Relaxed structures: YZrCoNiAl

In YZrCoNiAl, a fraction x of the Y atoms was replaced by Lu. Every composition used one cell of 10 atoms with 2 of these sites, and the atoms and the lattice relaxed.

YZrCoNiAl (Pmm2), relaxed in r2SCAN (VASP):
{"group": "Pmm2", "cell": {"a": 4.11, "b": 5.302, "c": 7.87}, "sites": [["Al", "1b", 0, 0.5, 0.7953], ["Al", "1c", 0.5, 0, 0.3011], ["Co", "2h", 0.5, 0.2249, 0.7924], ["Ni", "2g", 0, 0.2689, 0.2938], ["Y", "1a", 0, 0, 0.0008], ["Y", "1d", 0.5, 0.5, 0.4986], ["Zr", "1a", 0, 0, 0.5987], ["Zr", "1d", 0.5, 0.5, 0.0782]]}

YZrCoNiAl (Pmm2), relaxed in PBEsol (VASP):
{"group": "Pmm2", "cell": {"a": 4.073, "b": 5.252, "c": 7.82}, "sites": [["Al", "1b", 0, 0.5, 0.7961], ["Al", "1c", 0.5, 0, 0.3001], ["Co", "2h", 0.5, 0.224, 0.7919], ["Ni", "2g", 0, 0.2684, 0.2937], ["Y", "1a", 0, 0, 0], ["Y", "1d", 0.5, 0.5, 0.4991], ["Zr", "1a", 0, 0, 0.5981], ["Zr", "1d", 0.5, 0.5, 0.0806]]}

YLuZr2Co2Ni2Al2 (Pmm2), relaxed in PBEsol (VASP):
{"group": "Pmm2", "cell": {"a": 4.061, "b": 5.228, "c": 7.776}, "sites": [["Al", "1b", 0, 0.5, 0.7979], ["Al", "1c", 0.5, 0, 0.2968], ["Co", "2h", 0.5, 0.223, 0.7966], ["Lu", "1a", 0, 0, 0.9981], ["Ni", "2g", 0, 0.2672, 0.2898], ["Y", "1d", 0.5, 0.5, 0.4997], ["Zr", "1a", 0, 0, 0.5987], ["Zr", "1d", 0.5, 0.5, 0.0813]]}

LuZrCoNiAl (Pmm2), relaxed in PBEsol (VASP):
{"group": "Pmm2", "cell": {"a": 4.057, "b": 5.21, "c": 7.701}, "sites": [["Al", "1b", 0, 0.5, 0.7946], ["Al", "1c", 0.5, 0, 0.2995], ["Co", "2h", 0.5, 0.2248, 0.7936], ["Lu", "1a", 0, 0, 0.9984], ["Lu", "1d", 0.5, 0.5, 0.4984], ["Ni", "2g", 0, 0.269, 0.2941], ["Zr", "1a", 0, 0, 0.5974], ["Zr", "1d", 0.5, 0.5, 0.0814]]}
